Relaxed structures from a DFT study of interstitial Si in AlSb (F-43m)

They can include metastable forms and reference structures, such as a clean host or a free molecule. Learned potentials proposed many of the starting structures, and made any amorphous part.

A periodic cell (Al27Sb27Si, charge +2), relaxed in HSE06:
55
Lattice="9.2372 0 -9.2372 0 9.2372 -9.2372 9.2372 9.2372 0" pbc="T T T"
Al 15.391 15.396 -18.451
Al 18.401 18.393 -18.362
Al 12.375 12.362 -18.344
Sb 10.763 10.751 -16.872
Sb 13.888 13.903 -16.846
Sb 16.881 16.886 -16.828
Al 9.263 6.165 -15.33
Al 12.344 9.215 -15.323
Al 6.163 9.274 -15.344
Al 15.396 12.305 -15.33
Al 12.29 15.406 -15.343
Sb 13.918 16.894 -13.854
Sb 10.775 7.706 -13.789
Sb 7.713 10.778 -13.794
Sb 13.855 10.795 -13.793
Sb 10.786 13.857 -13.804
Sb 16.901 13.91 -13.823
Al 12.342 6.162 -12.28
Al 9.25 9.249 -12.253
Al 15.383 9.214 -12.279
Al 6.175 12.342 -12.291
Al 12.304 12.312 -12.256
Al 18.414 12.364 -12.321
Al 9.206 15.379 -12.298
Al 12.381 18.397 -12.334
Al 6.157 6.162 -12.223
Sb 10.774 4.616 -10.718
Sb 7.705 7.713 -10.728
Sb 13.845 7.708 -10.712
Sb 4.623 10.767 -10.737
Sb 10.774 10.786 -10.719
Sb 16.927 10.775 -10.709
Sb 7.703 13.853 -10.714
Sb 13.84 13.855 -10.729
Sb 10.778 16.915 -10.725
Al 6.135 3.106 -9.159
Al 9.209 6.171 -9.159
Al 6.168 9.212 -9.155
Al 12.302 9.247 -9.189
Al 9.241 12.312 -9.184
Al 3.104 6.143 -9.145
Sb 13.844 10.774 -7.654
Sb 7.684 4.629 -7.643
Sb 4.626 7.695 -7.63
Sb 10.779 7.708 -7.649
Sb 7.692 10.797 -7.643
Sb 10.763 13.854 -7.641
Al 3.108 3.106 -6.119
Al 9.206 3.113 -6.098
Al 6.162 6.157 -6.099
Al 9.211 9.221 -6.116
Sb 4.626 4.626 -4.57
Sb 7.69 7.701 -4.571
Sb 10.791 10.775 -4.571
Si 1.559 1.502 -1.478

A periodic cell (Al27Sb27Si, charge +1, net moment 1 μB), relaxed in HSE06:
55
Lattice="9.2372 0 -9.2372 0 9.2372 -9.2372 9.2372 9.2372 0" pbc="T T T"
Al 15.389 15.393 -18.434
Sb 10.749 10.789 -16.87
Sb 13.865 13.866 -16.878
Sb 16.892 16.915 -16.847
Al 9.24 6.157 -15.339
Al 12.315 9.214 -15.349
Al 6.157 9.267 -15.34
Al 9.215 12.344 -15.329
Al 15.395 12.311 -15.342
Al 12.313 15.395 -15.343
Sb 10.785 7.677 -13.8
Sb 7.747 10.754 -13.806
Sb 13.82 10.799 -13.824
Sb 10.77 13.881 -13.801
Sb 16.917 13.873 -13.808
Sb 13.897 16.915 -13.832
Al 3.179 9.238 -12.279
Al 9.267 9.219 -12.253
Al 15.306 9.205 -12.288
Al 6.269 12.335 -12.285
Al 12.292 12.325 -12.268
Al 18.375 12.277 -12.263
Al 9.234 15.431 -12.272
Al 6.163 6.16 -12.243
Sb 10.769 4.595 -10.724
Sb 7.742 7.665 -10.722
Sb 13.812 7.664 -10.718
Sb 4.775 10.768 -10.743
Sb 10.775 10.784 -10.722
Sb 16.784 10.772 -10.701
Sb 7.74 13.888 -10.702
Sb 13.81 13.891 -10.74
Sb 10.778 16.991 -10.717
Al 3.084 6.195 -9.165
Al 6.25 9.205 -9.155
Al 12.286 9.221 -9.189
Al 18.374 9.239 -9.162
Al 3.172 12.272 -9.189
Al 9.261 12.324 -9.173
Al 15.283 12.338 -9.162
Al 9.212 6.112 -9.143
Sb 7.648 4.593 -7.642
Sb 4.644 7.715 -7.643
Sb 10.766 7.678 -7.643
Sb 7.734 10.796 -7.617
Sb 13.806 10.757 -7.639
Sb 10.783 13.88 -7.643
Al 3.097 3.106 -6.114
Al 6.156 6.16 -6.099
Al 9.241 9.215 -6.087
Sb 4.662 4.592 -4.561
Sb 7.674 7.713 -4.558
Sb 10.803 10.792 -4.564
Al 3.099 6.113 -3.06
Si 1.542 1.637 -1.47

A periodic cell (Al27Sb27Si), relaxed in HSE06:
55
Lattice="9.2372 0 -9.2372 0 9.2372 -9.2372 9.2372 9.2372 0" pbc="T T T"
Al 15.378 15.381 -18.418
Sb 10.736 10.811 -16.937
Sb 13.835 13.805 -16.929
Sb 16.907 16.921 -16.873
Al 12.272 9.226 -15.409
Al 12.348 15.376 -15.356
Al 9.204 6.136 -15.329
Al 6.161 9.239 -15.338
Al 15.392 12.327 -15.345
Sb 7.793 10.746 -13.85
Sb 13.768 10.802 -13.869
Sb 10.796 7.658 -13.828
Sb 16.944 13.811 -13.764
Sb 10.752 13.9 -13.82
Sb 13.883 16.925 -13.808
Al 6.173 6.145 -12.264
Al 9.285 9.202 -12.269
Al 15.195 9.189 -12.307
Al 12.271 12.335 -12.284
Al 6.389 12.356 -12.306
Al 3.262 9.331 -12.195
Al 18.305 12.168 -12.102
Sb 5.012 10.754 -10.76
Sb 10.766 4.578 -10.717
Sb 7.783 7.626 -10.731
Sb 13.77 7.625 -10.716
Sb 10.778 10.777 -10.723
Sb 16.548 10.758 -10.686
Sb 7.79 13.932 -10.694
Sb 13.768 13.926 -10.749
Sb 10.78 17.067 -10.71
Al 3.241 12.154 -9.347
Al 3.058 6.24 -9.173
Al 12.269 9.201 -9.175
Al 18.289 9.336 -9.242
Al 9.286 12.336 -9.163
Al 9.228 6.081 -9.139
Al 6.362 9.188 -9.14
Al 15.167 12.353 -9.135
Sb 7.612 4.59 -7.656
Sb 4.659 7.742 -7.665
Sb 10.752 7.663 -7.615
Sb 13.763 10.742 -7.59
Sb 7.785 10.805 -7.579
Sb 10.806 13.895 -7.622
Al 3.086 3.107 -6.061
Al 9.228 3.114 -6.141
Al 6.154 6.181 -6.098
Al 9.278 9.233 -6.031
Sb 4.694 4.589 -4.542
Sb 7.659 7.741 -4.538
Sb 10.812 10.816 -4.491
Al 3.072 6.075 -3.06
Al 9.268 6.249 -3.027
Si 1.54 1.676 -1.466

A periodic cell (Al27Sb27Si, charge -1, net moment 1 μB), relaxed in HSE06:
55
Lattice="9.2372 0 -9.2372 0 9.2372 -9.2372 9.2372 9.2372 0" pbc="T T T"
Al 15.391 15.397 -18.461
Sb 16.957 16.935 -16.994
Sb 13.843 13.893 -16.917
Sb 9.803 10.33 -15.949
Al 6.227 9.254 -15.404
Al 15.387 12.329 -15.401
Sb 10.855 7.692 -13.889
Sb 13.836 10.754 -13.916
Sb 16.943 13.875 -13.877
Sb 13.88 16.989 -13.857
Sb 10.816 13.927 -13.83
Sb 7.58 10.845 -13.734
Al 9.261 9.252 -12.405
Al 12.323 12.294 -12.351
Al 9.234 3.101 -12.319
Al 6.168 6.175 -12.332
Al 3.09 9.24 -12.279
Al 9.231 15.387 -12.306
Al 6.072 12.318 -12.214
Sb 10.748 4.667 -10.778
Sb 13.861 7.7 -10.784
Sb 7.701 7.757 -10.82
Sb 10.767 10.783 -10.804
Sb 16.977 10.771 -10.769
Sb 13.871 13.84 -10.813
Sb 7.685 13.867 -10.766
Sb 10.783 16.876 -10.805
Sb 4.576 10.798 -10.715
Al 9.231 6.238 -9.266
Al 12.334 9.267 -9.257
Al 15.407 12.302 -9.256
Al 12.25 3.171 -9.196
Al 6.137 9.229 -9.239
Al 0.136 9.28 -9.246
Al 9.238 12.323 -9.244
Al 12.346 15.373 -9.247
Si 2.417 10.209 -8.567
Sb 7.657 4.702 -7.769
Sb 4.69 7.612 -7.688
Sb 10.782 7.746 -7.704
Sb 7.688 10.786 -7.709
Sb 13.878 10.784 -7.688
Sb 10.786 13.854 -7.7
Al 3.103 9.242 -6.331
Al 3.091 3.087 -6.151
Al 0.017 6.186 -6.17
Al 12.333 6.223 -6.153
Al 6.174 6.131 -6.135
Al 9.237 9.27 -6.15
Al 9.003 3.381 -5.969
Sb 4.625 4.616 -4.594
Sb 7.71 7.7 -4.618
Sb 10.794 10.789 -4.599
Al 3.074 6.151 -3.081
Al 6.161 9.244 -3.089

A periodic cell (Al27Sb27Si, charge -2), relaxed in HSE06:
55
Lattice="9.2372 0 -9.2372 0 9.2372 -9.2372 9.2372 9.2372 0" pbc="T T T"
Al 15.401 15.389 -18.456
Sb 16.975 16.931 -17.027
Sb 13.85 13.91 -16.91
Sb 9.776 10.304 -15.877
Al 6.256 9.247 -15.425
Al 15.39 12.335 -15.396
Sb 10.884 7.681 -13.914
Sb 13.846 10.758 -13.909
Sb 16.952 13.877 -13.873
Sb 13.886 17.004 -13.857
Sb 10.816 13.936 -13.847
Sb 7.559 10.846 -13.736
Al 9.273 9.252 -12.464
Al 12.325 12.306 -12.364
Al 9.237 3.101 -12.301
Al 6.17 6.181 -12.332
Al 3.065 9.208 -12.259
Al 9.231 15.366 -12.315
Al 6.036 12.281 -12.195
Sb 10.758 4.666 -10.759
Sb 13.864 7.686 -10.79
Sb 7.709 7.773 -10.833
Sb 10.763 10.78 -10.83
Sb 7.667 13.847 -10.783
Sb 13.872 13.845 -10.81
Sb 10.734 16.858 -10.798
Sb 4.529 10.776 -10.682
Sb 16.992 10.763 -10.749
Al 9.221 6.245 -9.273
Al 12.337 9.271 -9.276
Al 9.236 12.317 -9.258
Al 15.419 12.307 -9.257
Al 12.339 15.389 -9.258
Al 6.122 9.207 -9.236
Al 0.204 9.347 -9.192
Al 12.226 3.18 -9.129
Si 2.437 10.224 -8.59
Sb 7.674 4.698 -7.757
Sb 4.67 7.615 -7.667
Sb 10.781 7.756 -7.711
Sb 7.678 10.783 -7.718
Sb 13.883 10.781 -7.695
Sb 10.787 13.846 -7.711
Al 3.081 9.331 -6.366
Al 3.092 3.082 -6.153
Al 0.015 6.188 -6.179
Al 6.173 6.127 -6.146
Al 12.338 6.242 -6.148
Al 9.23 9.273 -6.148
Al 9.038 3.353 -5.981
Sb 4.631 4.606 -4.591
Sb 7.706 7.694 -4.617
Sb 10.794 10.784 -4.59
Al 3.064 6.137 -3.087
Al 6.17 9.249 -3.079

A periodic cell (Al27Sb27Si, charge +4), relaxed in HSE06:
55
Lattice="9.2372 0 -9.2372 0 9.2372 -9.2372 9.2372 9.2372 0" pbc="T T T"
Al 12.332 12.339 -18.385
Al 15.388 15.4 -18.406
Si 9.251 9.233 -18.273
Sb 10.785 10.779 -16.833
Sb 13.854 13.892 -16.835
Sb 16.944 16.942 -16.84
Al 9.285 6.162 -15.301
Al 12.312 9.193 -15.281
Al 6.157 9.27 -15.297
Al 9.208 12.309 -15.28
Al 15.384 12.337 -15.328
Al 12.305 15.416 -15.316
Sb 10.776 7.694 -13.761
Sb 7.705 10.762 -13.77
Sb 13.846 10.811 -13.799
Sb 10.781 13.883 -13.782
Sb 16.916 13.875 -13.808
Sb 13.83 16.948 -13.785
Al 9.309 3.202 -12.27
Al 6.171 6.197 -12.265
Al 12.308 6.154 -12.26
Al 15.267 9.175 -12.254
Al 6.169 12.286 -12.26
Al 9.233 9.225 -12.243
Al 3.159 9.318 -12.234
Al 12.27 12.293 -12.249
Al 9.16 15.304 -12.232
Sb 13.861 13.85 -10.797
Sb 10.817 4.644 -10.667
Sb 7.702 7.698 -10.722
Sb 13.818 7.661 -10.68
Sb 17.015 10.678 -10.705
Sb 4.637 10.82 -10.66
Sb 10.76 10.763 -10.723
Sb 7.647 13.829 -10.68
Sb 10.725 16.962 -10.622
Al 6.106 3.148 -9.161
Al 9.241 6.192 -9.194
Al 6.188 9.228 -9.202
Al 12.275 9.231 -9.195
Al 9.229 12.282 -9.207
Al 3.189 6.055 -9.106
Sb 7.762 4.582 -7.683
Sb 4.616 7.75 -7.653
Sb 13.898 10.722 -7.707
Sb 7.648 10.82 -7.652
Sb 10.73 13.853 -7.673
Sb 10.781 7.691 -7.628
Al 3.225 3.178 -6.275
Al 6.048 6.006 -6.265
Al 9.211 9.262 -6.219
Sb 7.604 7.638 -4.617
Sb 10.835 10.867 -4.639
Sb 4.625 4.603 -4.529
Al 9.284 9.213 -3.225

A periodic cell (Al27Sb27Si, charge +3, net moment 1 μB), relaxed in HSE06:
55
Lattice="9.2372 0 -9.2372 0 9.2372 -9.2372 9.2372 9.2372 0" pbc="T T T"
Al 12.326 12.334 -18.407
Al 15.39 15.4 -18.415
Si 9.235 9.248 -18.327
Sb 10.771 10.774 -16.857
Sb 13.855 13.879 -16.85
Sb 16.95 16.955 -16.861
Al 9.276 6.165 -15.312
Al 12.311 9.202 -15.301
Al 6.166 9.272 -15.31
Al 9.205 12.311 -15.299
Al 15.39 12.334 -15.332
Al 12.316 15.41 -15.325
Sb 10.781 7.694 -13.77
Sb 7.703 10.771 -13.769
Sb 13.845 10.807 -13.803
Sb 10.79 13.861 -13.795
Sb 16.922 13.876 -13.808
Sb 13.862 16.938 -13.8
Al 9.278 3.163 -12.263
Al 6.168 6.179 -12.256
Al 12.315 6.155 -12.257
Al 15.303 9.197 -12.263
Al 6.169 12.3 -12.253
Al 9.194 15.316 -12.252
Al 9.236 9.226 -12.246
Al 3.155 9.277 -12.248
Al 12.288 12.299 -12.245
Sb 13.855 13.853 -10.759
Sb 10.8 4.638 -10.69
Sb 7.698 7.699 -10.719
Sb 13.833 7.678 -10.696
Sb 4.633 10.805 -10.683
Sb 10.764 10.768 -10.721
Sb 16.953 10.752 -10.687
Sb 7.671 13.843 -10.692
Sb 10.76 16.946 -10.639
Al 9.236 6.178 -9.192
Al 6.179 9.232 -9.194
Al 12.289 9.235 -9.194
Al 9.233 12.292 -9.197
Al 6.094 3.13 -9.119
Al 3.153 6.072 -9.102
Sb 7.736 4.603 -7.66
Sb 13.865 10.74 -7.666
Sb 10.74 13.85 -7.655
Sb 4.617 7.737 -7.648
Sb 10.788 7.685 -7.645
Sb 7.667 10.807 -7.648
Al 3.189 3.161 -6.227
Al 6.062 6.036 -6.218
Al 9.228 9.245 -6.202
Sb 7.623 7.635 -4.63
Sb 10.831 10.834 -4.626
Sb 4.622 4.605 -4.532
Al 9.259 9.226 -3.166

A periodic cell (Al27Sb27Si, net moment 2 μB), relaxed in HSE06:
55
Lattice="9.2372 0 -9.2372 0 9.2372 -9.2372 9.2372 9.2372 0" pbc="T T T"
Al 15.378 15.387 -18.413
Sb 10.747 10.779 -16.86
Sb 13.826 13.836 -16.907
Sb 16.911 16.91 -16.853
Al 12.326 9.238 -15.35
Al 12.316 15.385 -15.357
Al 9.232 6.145 -15.322
Al 6.159 9.239 -15.34
Al 9.21 12.322 -15.331
Al 15.397 12.345 -15.334
Sb 10.762 7.733 -13.826
Sb 7.699 10.78 -13.8
Sb 13.873 10.776 -13.809
Sb 10.794 13.836 -13.818
Sb 16.966 13.838 -13.765
Sb 13.879 16.911 -13.827
Al 6.172 6.149 -12.265
Al 12.348 6.255 -12.294
Al 15.419 9.242 -12.262
Al 9.238 9.251 -12.257
Al 6.158 12.319 -12.297
Al 12.328 12.303 -12.265
Al 9.207 15.312 -12.284
Al 12.293 18.377 -12.253
Al 9.32 3.109 -12.185
Sb 4.622 10.776 -10.762
Sb 10.774 4.831 -10.718
Sb 7.665 7.737 -10.733
Sb 13.881 7.735 -10.71
Sb 10.776 10.787 -10.72
Sb 16.94 10.779 -10.685
Sb 7.666 13.832 -10.709
Sb 13.882 13.835 -10.733
Sb 10.772 16.784 -10.72
Al 6.161 3.081 -9.158
Al 12.243 3.113 -9.25
Al 3.1 6.071 -9.159
Al 6.133 9.239 -9.175
Al 12.314 9.251 -9.18
Al 9.223 12.301 -9.176
Al 9.258 18.384 -9.185
Al 9.197 6.259 -9.15
Sb 4.602 7.683 -7.655
Sb 7.701 4.643 -7.644
Sb 10.783 7.734 -7.614
Sb 7.677 10.778 -7.631
Sb 13.861 10.781 -7.646
Sb 10.755 13.833 -7.623
Al 3.104 3.08 -6.118
Al 6.153 6.163 -6.104
Al 9.224 9.243 -6.085
Sb 4.607 4.64 -4.565
Sb 7.704 7.683 -4.554
Sb 10.808 10.784 -4.579
Si 1.569 1.561 -1.478

A periodic cell (Al27Sb27Si, charge +2), relaxed in DD-RSH-CAM:
55
Lattice="9.2372 0 -9.2372 0 9.2372 -9.2372 9.2372 9.2372 0" pbc="T T T"
Al 15.391 15.396 -18.451
Al 18.401 18.393 -18.362
Al 12.375 12.362 -18.344
Sb 10.763 10.751 -16.872
Sb 13.888 13.903 -16.846
Sb 16.881 16.886 -16.828
Al 9.263 6.165 -15.33
Al 12.344 9.215 -15.323
Al 6.163 9.274 -15.344
Al 15.396 12.305 -15.33
Al 12.29 15.406 -15.343
Sb 13.918 16.894 -13.854
Sb 10.775 7.706 -13.789
Sb 7.713 10.778 -13.794
Sb 13.855 10.795 -13.793
Sb 10.786 13.857 -13.804
Sb 16.901 13.91 -13.823
Al 12.342 6.162 -12.28
Al 9.25 9.249 -12.253
Al 15.383 9.214 -12.279
Al 6.175 12.342 -12.291
Al 12.304 12.312 -12.256
Al 18.414 12.364 -12.321
Al 9.206 15.379 -12.298
Al 12.381 18.397 -12.334
Al 6.157 6.162 -12.223
Sb 10.774 4.616 -10.718
Sb 7.705 7.713 -10.728
Sb 13.845 7.708 -10.712
Sb 4.623 10.767 -10.737
Sb 10.774 10.786 -10.719
Sb 16.927 10.775 -10.709
Sb 7.703 13.853 -10.714
Sb 13.84 13.855 -10.729
Sb 10.778 16.915 -10.725
Al 6.135 3.106 -9.159
Al 9.209 6.171 -9.159
Al 6.168 9.212 -9.155
Al 12.302 9.247 -9.189
Al 9.241 12.312 -9.184
Al 3.104 6.143 -9.145
Sb 13.844 10.774 -7.654
Sb 7.684 4.629 -7.643
Sb 4.626 7.695 -7.63
Sb 10.779 7.708 -7.649
Sb 7.692 10.797 -7.643
Sb 10.763 13.854 -7.641
Al 3.108 3.106 -6.119
Al 9.206 3.113 -6.098
Al 6.162 6.157 -6.099
Al 9.211 9.221 -6.116
Sb 4.626 4.626 -4.57
Sb 7.69 7.701 -4.571
Sb 10.791 10.775 -4.571
Si 1.559 1.502 -1.478

A periodic cell (Al27Sb27Si, charge +1, net moment 1 μB), relaxed in DD-RSH-CAM:
55
Lattice="9.2372 0 -9.2372 0 9.2372 -9.2372 9.2372 9.2372 0" pbc="T T T"
Al 15.389 15.393 -18.434
Sb 10.749 10.789 -16.87
Sb 13.865 13.866 -16.878
Sb 16.892 16.915 -16.847
Al 9.24 6.157 -15.339
Al 12.315 9.214 -15.349
Al 6.157 9.267 -15.34
Al 9.215 12.344 -15.329
Al 15.395 12.311 -15.342
Al 12.313 15.395 -15.343
Sb 10.785 7.677 -13.8
Sb 7.747 10.754 -13.806
Sb 13.82 10.799 -13.824
Sb 10.77 13.881 -13.801
Sb 16.917 13.873 -13.808
Sb 13.897 16.915 -13.832
Al 3.179 9.238 -12.279
Al 9.267 9.219 -12.253
Al 15.306 9.205 -12.288
Al 6.269 12.335 -12.285
Al 12.292 12.325 -12.268
Al 18.375 12.277 -12.263
Al 9.234 15.431 -12.272
Al 6.163 6.16 -12.243
Sb 10.769 4.595 -10.724
Sb 7.742 7.665 -10.722
Sb 13.812 7.664 -10.718
Sb 4.775 10.768 -10.743
Sb 10.775 10.784 -10.722
Sb 16.784 10.772 -10.701
Sb 7.74 13.888 -10.702
Sb 13.81 13.891 -10.74
Sb 10.778 16.991 -10.717
Al 3.084 6.195 -9.165
Al 6.25 9.205 -9.155
Al 12.286 9.221 -9.189
Al 18.374 9.239 -9.162
Al 3.172 12.272 -9.189
Al 9.261 12.324 -9.173
Al 15.283 12.338 -9.162
Al 9.212 6.112 -9.143
Sb 7.648 4.593 -7.642
Sb 4.644 7.715 -7.643
Sb 10.766 7.678 -7.643
Sb 7.734 10.796 -7.617
Sb 13.806 10.757 -7.639
Sb 10.783 13.88 -7.643
Al 3.097 3.106 -6.114
Al 6.156 6.16 -6.099
Al 9.241 9.215 -6.087
Sb 4.662 4.592 -4.561
Sb 7.674 7.713 -4.558
Sb 10.803 10.792 -4.564
Al 3.099 6.113 -3.06
Si 1.542 1.637 -1.47

A periodic cell (Al27Sb27Si), relaxed in DD-RSH-CAM:
55
Lattice="9.2372 0 -9.2372 0 9.2372 -9.2372 9.2372 9.2372 0" pbc="T T T"
Al 15.378 15.381 -18.418
Sb 10.736 10.813 -16.938
Sb 13.834 13.805 -16.931
Sb 16.907 16.921 -16.872
Al 12.271 9.226 -15.41
Al 12.348 15.376 -15.356
Al 9.204 6.136 -15.329
Al 6.161 9.24 -15.338
Al 15.392 12.329 -15.346
Sb 7.795 10.746 -13.851
Sb 13.768 10.803 -13.871
Sb 10.796 7.658 -13.828
Sb 16.946 13.811 -13.763
Sb 10.752 13.9 -13.819
Sb 13.883 16.924 -13.808
Al 6.173 6.145 -12.264
Al 9.286 9.201 -12.268
Al 15.194 9.188 -12.309
Al 12.271 12.334 -12.284
Al 6.392 12.357 -12.307
Al 3.263 9.33 -12.196
Al 18.304 12.168 -12.103
Sb 5.013 10.754 -10.761
Sb 13.767 13.928 -10.75
Sb 10.766 4.576 -10.717
Sb 7.784 7.625 -10.73
Sb 13.769 7.624 -10.717
Sb 10.778 10.777 -10.723
Sb 16.547 10.758 -10.686
Sb 7.791 13.934 -10.692
Sb 10.78 17.07 -10.71
Al 3.242 12.153 -9.347
Al 3.058 6.241 -9.173
Al 12.269 9.201 -9.175
Al 18.288 9.335 -9.241
Al 9.286 12.336 -9.162
Al 9.229 6.079 -9.138
Al 6.363 9.187 -9.139
Al 15.164 12.354 -9.134
Sb 7.611 4.589 -7.657
Sb 4.659 7.743 -7.665
Sb 10.752 7.663 -7.615
Sb 13.761 10.742 -7.589
Sb 7.786 10.806 -7.577
Sb 10.806 13.895 -7.622
Al 3.086 3.108 -6.061
Al 9.228 3.115 -6.141
Al 6.154 6.18 -6.098
Al 9.28 9.233 -6.03
Sb 4.695 4.588 -4.541
Sb 7.659 7.742 -4.539
Sb 10.812 10.817 -4.489
Al 3.072 6.073 -3.06
Al 9.269 6.251 -3.027
Si 1.54 1.673 -1.466

A periodic cell (Al27Sb27Si, charge -1, net moment 1 μB), relaxed in DD-RSH-CAM:
55
Lattice="9.2372 0 -9.2372 0 9.2372 -9.2372 9.2372 9.2372 0" pbc="T T T"
Al 15.391 15.396 -18.461
Sb 16.959 16.936 -16.995
Sb 13.842 13.892 -16.916
Sb 9.801 10.325 -15.947
Al 6.229 9.254 -15.405
Al 15.387 12.329 -15.4
Sb 10.856 7.693 -13.89
Sb 13.836 10.754 -13.916
Sb 16.943 13.876 -13.878
Sb 13.881 16.99 -13.857
Sb 10.819 13.927 -13.83
Sb 7.582 10.846 -13.735
Al 9.262 9.252 -12.406
Al 12.323 12.293 -12.351
Al 9.234 3.101 -12.32
Al 6.168 6.174 -12.332
Al 3.09 9.24 -12.279
Al 9.231 15.387 -12.306
Al 6.071 12.316 -12.212
Sb 10.747 4.667 -10.778
Sb 13.861 7.7 -10.784
Sb 7.701 7.759 -10.822
Sb 10.766 10.782 -10.804
Sb 16.977 10.772 -10.769
Sb 13.871 13.84 -10.813
Sb 7.685 13.866 -10.767
Sb 10.784 16.877 -10.804
Sb 4.572 10.799 -10.71
Al 9.231 6.24 -9.267
Al 12.334 9.267 -9.258
Al 15.405 12.301 -9.257
Al 12.244 3.171 -9.191
Al 6.137 9.229 -9.239
Al 0.135 9.281 -9.247
Al 9.238 12.323 -9.244
Al 12.346 15.372 -9.247
Si 2.42 10.202 -8.57
Sb 7.657 4.704 -7.772
Sb 4.69 7.613 -7.689
Sb 10.783 7.747 -7.704
Sb 7.688 10.786 -7.709
Sb 13.878 10.783 -7.687
Sb 10.786 13.854 -7.7
Al 3.103 9.242 -6.33
Al 3.091 3.087 -6.151
Al 0.017 6.186 -6.17
Al 12.334 6.224 -6.153
Al 6.175 6.13 -6.135
Al 9.237 9.27 -6.15
Al 9.004 3.384 -5.97
Sb 4.626 4.616 -4.594
Sb 7.71 7.701 -4.618
Sb 10.794 10.789 -4.599
Al 3.074 6.15 -3.082
Al 6.161 9.243 -3.089

A periodic cell (Al27Sb27Si, charge -2), relaxed in DD-RSH-CAM:
55
Lattice="9.2372 0 -9.2372 0 9.2372 -9.2372 9.2372 9.2372 0" pbc="T T T"
Al 15.401 15.388 -18.456
Sb 16.977 16.933 -17.029
Sb 13.849 13.91 -16.909
Sb 9.775 10.3 -15.875
Al 6.257 9.246 -15.426
Al 15.39 12.335 -15.396
Sb 10.886 7.683 -13.916
Sb 13.847 10.758 -13.909
Sb 16.953 13.878 -13.874
Sb 13.887 17.006 -13.857
Sb 10.819 13.936 -13.847
Sb 7.56 10.847 -13.737
Al 9.274 9.252 -12.466
Al 12.325 12.305 -12.363
Al 9.236 3.101 -12.302
Al 6.17 6.181 -12.332
Al 3.066 9.208 -12.259
Al 9.231 15.365 -12.316
Al 6.034 12.279 -12.193
Sb 10.757 4.666 -10.758
Sb 13.864 7.685 -10.79
Sb 7.71 7.775 -10.835
Sb 10.762 10.779 -10.83
Sb 7.667 13.846 -10.784
Sb 13.871 13.846 -10.81
Sb 10.734 16.859 -10.797
Sb 4.525 10.776 -10.677
Sb 16.992 10.763 -10.749
Al 9.221 6.247 -9.274
Al 12.337 9.271 -9.276
Al 9.236 12.317 -9.258
Al 15.417 12.306 -9.258
Al 12.339 15.388 -9.258
Al 6.123 9.207 -9.237
Al 0.202 9.346 -9.194
Al 12.221 3.18 -9.123
Si 2.439 10.218 -8.592
Sb 7.673 4.699 -7.76
Sb 4.67 7.616 -7.668
Sb 10.781 7.757 -7.711
Sb 7.678 10.783 -7.718
Sb 13.883 10.78 -7.694
Sb 10.786 13.846 -7.71
Al 3.084 9.329 -6.364
Al 3.092 3.082 -6.154
Al 0.016 6.189 -6.18
Al 6.173 6.126 -6.145
Al 12.339 6.244 -6.149
Al 9.231 9.274 -6.148
Al 9.039 3.355 -5.982
Sb 4.632 4.606 -4.591
Sb 7.706 7.695 -4.617
Sb 10.795 10.785 -4.59
Al 3.064 6.137 -3.087
Al 6.17 9.249 -3.078

A periodic cell (Al27Sb27Si, charge +4), relaxed in DD-RSH-CAM:
55
Lattice="9.2372 0 -9.2372 0 9.2372 -9.2372 9.2372 9.2372 0" pbc="T T T"
Al 12.332 12.339 -18.384
Al 15.389 15.401 -18.406
Si 9.25 9.233 -18.273
Sb 10.786 10.78 -16.832
Sb 13.855 13.894 -16.835
Sb 16.943 16.942 -16.838
Al 9.284 6.162 -15.301
Al 12.312 9.194 -15.281
Al 6.156 9.269 -15.297
Al 9.209 12.309 -15.279
Al 15.384 12.337 -15.328
Al 12.305 15.416 -15.316
Sb 10.775 7.695 -13.761
Sb 7.705 10.761 -13.77
Sb 13.846 10.812 -13.798
Sb 10.781 13.885 -13.781
Sb 16.916 13.874 -13.808
Sb 13.828 16.949 -13.784
Al 9.31 3.199 -12.271
Al 6.17 6.197 -12.266
Al 12.307 6.154 -12.26
Al 15.269 9.175 -12.254
Al 6.169 12.285 -12.26
Al 9.233 9.225 -12.243
Al 3.154 9.318 -12.233
Al 12.269 12.293 -12.249
Al 9.16 15.308 -12.231
Sb 13.861 13.85 -10.798
Sb 10.816 4.643 -10.666
Sb 7.702 7.697 -10.723
Sb 13.817 7.661 -10.68
Sb 17.014 10.679 -10.704
Sb 4.636 10.82 -10.659
Sb 10.76 10.762 -10.723
Sb 7.647 13.829 -10.68
Sb 10.727 16.959 -10.618
Al 6.108 3.147 -9.164
Al 9.242 6.192 -9.193
Al 6.189 9.227 -9.202
Al 12.274 9.23 -9.194
Al 9.229 12.281 -9.207
Al 3.189 6.055 -9.106
Sb 7.764 4.581 -7.684
Sb 4.616 7.752 -7.653
Sb 13.901 10.72 -7.71
Sb 7.647 10.82 -7.652
Sb 10.728 13.854 -7.673
Sb 10.78 7.692 -7.626
Al 3.228 3.179 -6.279
Al 6.047 6.004 -6.267
Al 9.211 9.263 -6.215
Sb 7.599 7.635 -4.62
Sb 10.839 10.871 -4.644
Sb 4.625 4.603 -4.528
Al 9.285 9.213 -3.226
